Relaxed structures: SnTeS4

In SnTeS4, every Te atom was replaced by Se or W. Each began in the structure of SnTeS4, and the atoms and the lattice relaxed within its symmetry.

SnTeS4 (P2/m), relaxed in r2SCAN+rVV10 (our DFT code):
{"group": "P2/m", "cell": {"a": 5.958, "b": 3.724, "c": 6.477, "beta": 90.08}, "sites": [["S", "2m", 0.2561, 0, 0.6787], ["S", "2n", 0.2485, 0.5, 0.1563], ["Sn", "1a", 0, 0, 0], ["Te", "1f", 0, 0.5, 0.5]]}

SnTeS4 (P2/m), relaxed in LDA (VASP):
{"group": "P2/m", "cell": {"a": 5.657, "b": 3.702, "c": 6.407, "beta": 90.43}, "sites": [["S", "2m", 0.2707, 0, 0.6783], ["S", "2n", 0.2628, 0.5, 0.1577], ["Sn", "1a", 0, 0, 0], ["Te", "1f", 0, 0.5, 0.5]]}

SnTeS4 (P2/m), relaxed in BEEF-vdW (VASP):
{"group": "P2/m", "cell": {"a": 6.403, "b": 3.779, "c": 6.573, "beta": 90.08}, "sites": [["S", "2m", 0.2392, 0, 0.3227], ["S", "2n", 0.2332, 0.5, 0.8437], ["Sn", "1a", 0, 0, 0], ["Te", "1f", 0, 0.5, 0.5]]}

SnTeS4 (P2/m), relaxed in r2SCAN+rVV10+SOC (our DFT code):
{"group": "P2/m", "cell": {"a": 5.955, "b": 3.724, "c": 6.481, "beta": 90.03}, "sites": [["S", "2m", 0.2564, 0, 0.6788], ["S", "2n", 0.2487, 0.5, 0.1559], ["Sn", "1a", 0, 0, 0], ["Te", "1f", 0, 0.5, 0.5]]}

SnTeS4 (P2/m), relaxed in optB88-vdW (CP2K):
{"group": "P2/m", "cell": {"a": 5.731, "b": 3.825, "c": 6.666, "beta": 90.05}, "sites": [["S", "2m", 0.2714, 0, 0.6788], ["S", "2n", 0.2632, 0.5, 0.1562], ["Sn", "1a", 0, 0, 0], ["Te", "1f", 0, 0.5, 0.5]]}

SnSeS4 (P2/m), relaxed in rVV10 (our DFT code):
{"group": "P2/m", "cell": {"a": 5.797, "b": 3.706, "c": 6.349, "beta": 90.39}, "sites": [["S", "2m", 0.2571, 0, 0.663], ["S", "2n", 0.2594, 0.5, 0.17], ["Se", "1f", 0, 0.5, 0.5], ["Sn", "1a", 0, 0, 0]]}

SnSeS4 (P2/m), relaxed in BEEF-vdW (VASP):
{"group": "P2/m", "cell": {"a": 6.31, "b": 3.674, "c": 6.38, "beta": 90.15}, "sites": [["S", "2m", 0.3383, 0, 0.7687], ["S", "2n", 0.1696, 0.5, 0.2328], ["Se", "1e", 0.5, 0.5, 0], ["Sn", "1a", 0, 0, 0]]}

SnSeS4 (P2/m), relaxed in r2SCAN+rVV10+SOC (our DFT code):
{"group": "P2/m", "cell": {"a": 5.92, "b": 3.621, "c": 6.211, "beta": 90.35}, "sites": [["S", "2m", 0.2474, 0, 0.6626], ["S", "2n", 0.2494, 0.5, 0.1701], ["Se", "1f", 0, 0.5, 0.5], ["Sn", "1a", 0, 0, 0]]}

SnSeS4 (P2/m), relaxed in optB88-vdW (CP2K):
{"group": "P2/m", "cell": {"a": 5.765, "b": 3.71, "c": 6.343, "beta": 90.5}, "sites": [["S", "2m", 0.2585, 0, 0.6623], ["S", "2n", 0.2613, 0.5, 0.171], ["Se", "1f", 0, 0.5, 0.5], ["Sn", "1a", 0, 0, 0]]}

SnWS4 (P2/m), unstable to distortion according to a learned potential, relaxed in rVV10 (our DFT code):
{"group": "P2/m", "cell": {"a": 5.603, "b": 3.519, "c": 6.68, "beta": 92.75}, "sites": [["S", "2m", 0.25, 0, 0.3553], ["S", "2n", 0.2587, 0.5, 0.7956], ["Sn", "1a", 0, 0, 0], ["W", "1f", 0, 0.5, 0.5]]}

SnWS4 (P2/m), unstable to distortion according to a learned potential, relaxed in LDA (VASP):
{"group": "P2/m", "cell": {"a": 5.363, "b": 3.397, "c": 6.513, "beta": 92.41}, "sites": [["S", "2m", 0.2585, 0, 0.3514], ["S", "2n", 0.2657, 0.5, 0.7967], ["Sn", "1a", 0, 0, 0], ["W", "1f", 0, 0.5, 0.5]]}

SnWS4 (P2/m), unstable to distortion according to a learned potential, relaxed in BEEF-vdW (VASP):
{"group": "P2/m", "cell": {"a": 6.104, "b": 3.502, "c": 6.613, "beta": 92.88}, "sites": [["S", "2m", 0.2288, 0, 0.3554], ["S", "2n", 0.235, 0.5, 0.7984], ["Sn", "1a", 0, 0, 0], ["W", "1f", 0, 0.5, 0.5]]}

SnWS4 (P2/m), unstable to distortion according to a learned potential, relaxed in r2SCAN+rVV10+SOC (our DFT code):
{"group": "P2/m", "cell": {"a": 5.662, "b": 3.459, "c": 6.497, "beta": 92.26}, "sites": [["S", "2m", 0.2451, 0, 0.3506], ["S", "2n", 0.2503, 0.5, 0.8021], ["Sn", "1a", 0, 0, 0], ["W", "1f", 0, 0.5, 0.5]]}

SnWS4 (P2/m), unstable to distortion according to a learned potential, relaxed in optB88-vdW (CP2K):
{"group": "P2/m", "cell": {"a": 5.6, "b": 3.508, "c": 6.688, "beta": 93.01}, "sites": [["S", "2m", 0.249, 0, 0.3584], ["S", "2n", 0.26, 0.5, 0.7927], ["Sn", "1a", 0, 0, 0], ["W", "1f", 0, 0.5, 0.5]]}
